Relaxed structures: MgNiSi

In MgNiSi, one Si atom in 10 was replaced by Al or Ge. All runs used one cell of 30 atoms, in which the atoms and the lattice relaxed.

MgNiSi (I4/mmm), relaxed in r2SCAN:
{"group": "I4/mmm", "cell": {"a": 3.898, "c": 11.806}, "sites": [["Mg", "4e", 0, 0, 0.1574], ["Ni", "4c", 0, 0.5, 0], ["Si", "4e", 0, 0, 0.3909]]}

MgNiSi (I4/mmm), relaxed in PBEsol:
{"group": "I4/mmm", "cell": {"a": 3.88, "c": 11.819}, "sites": [["Mg", "4e", 0, 0, 0.1584], ["Ni", "4c", 0, 0.5, 0], ["Si", "4e", 0, 0, 0.3904]]}

Al substituting for Si in MgNiSi (I4/mmm), 1 in 10, relaxed in r2SCAN:
{"group": "I4", "cell": {"a": 8.732, "c": 11.866}, "sites": [["Al", "2a", 0, 0, 0.8129], ["Mg", "2a", 0, 0, 0.0498], ["Mg", "2a", 0, 0, 0.3571], ["Mg", "8c", 0.1001, 0.7007, 0.542], ["Mg", "8c", 0.1009, 0.6959, 0.8576], ["Ni", "4b", 0, 0.5, 0.1995], ["Ni", "8c", 0.1005, 0.2027, 0.6976], ["Ni", "8c", 0.1011, 0.2025, 0.2003], ["Si", "2a", 0, 0, 0.5917], ["Si", "8c", 0.0984, 0.7012, 0.0912], ["Si", "8c", 0.1015, 0.6995, 0.3087]]}

Al substituting for Si in MgNiSi (I4/mmm), 1 in 10, relaxed in PBEsol:
{"group": "I4", "cell": {"a": 8.693, "c": 11.875}, "sites": [["Al", "2a", 0, 0, 0.8144], ["Mg", "2a", 0, 0, 0.0491], ["Mg", "2a", 0, 0, 0.3583], ["Mg", "8c", 0.1002, 0.7007, 0.5408], ["Mg", "8c", 0.1011, 0.6954, 0.8586], ["Ni", "4b", 0, 0.5, 0.1995], ["Ni", "8c", 0.1002, 0.2025, 0.6974], ["Ni", "8c", 0.1009, 0.2024, 0.2003], ["Si", "2a", 0, 0, 0.5915], ["Si", "8c", 0.0986, 0.7011, 0.0906], ["Si", "8c", 0.1018, 0.6995, 0.3091]]}

Ge substituting for Si in MgNiSi (I4/mmm), 1 in 10, relaxed in r2SCAN:
{"group": "I4", "cell": {"a": 8.724, "c": 11.834}, "sites": [["Ge", "2a", 0, 0, 0.8195], ["Mg", "2a", 0, 0, 0.0489], ["Mg", "2a", 0, 0, 0.3555], ["Mg", "8c", 0.0999, 0.6998, 0.5418], ["Mg", "8c", 0.1001, 0.6977, 0.8574], ["Ni", "4b", 0, 0.5, 0.1998], ["Ni", "8c", 0.1004, 0.2, 0.6981], ["Ni", "8c", 0.1011, 0.2034, 0.2], ["Si", "2a", 0, 0, 0.59], ["Si", "8c", 0.1004, 0.6999, 0.091], ["Si", "8c", 0.1009, 0.7003, 0.3084]]}

Ge substituting for Si in MgNiSi (I4/mmm), 1 in 10, relaxed in PBEsol:
{"group": "I4", "cell": {"a": 8.685, "c": 11.845}, "sites": [["Ge", "2a", 0, 0, 0.8198], ["Mg", "2a", 0, 0, 0.0478], ["Mg", "2a", 0, 0, 0.3568], ["Mg", "8c", 0.1, 0.6999, 0.5408], ["Mg", "8c", 0.1002, 0.6974, 0.8584], ["Ni", "4b", 0, 0.5, 0.1998], ["Ni", "8c", 0.1002, 0.2001, 0.6981], ["Ni", "8c", 0.1008, 0.2028, 0.2], ["Si", "2a", 0, 0, 0.5896], ["Si", "8c", 0.1004, 0.6999, 0.0904], ["Si", "8c", 0.101, 0.7002, 0.3089]]}
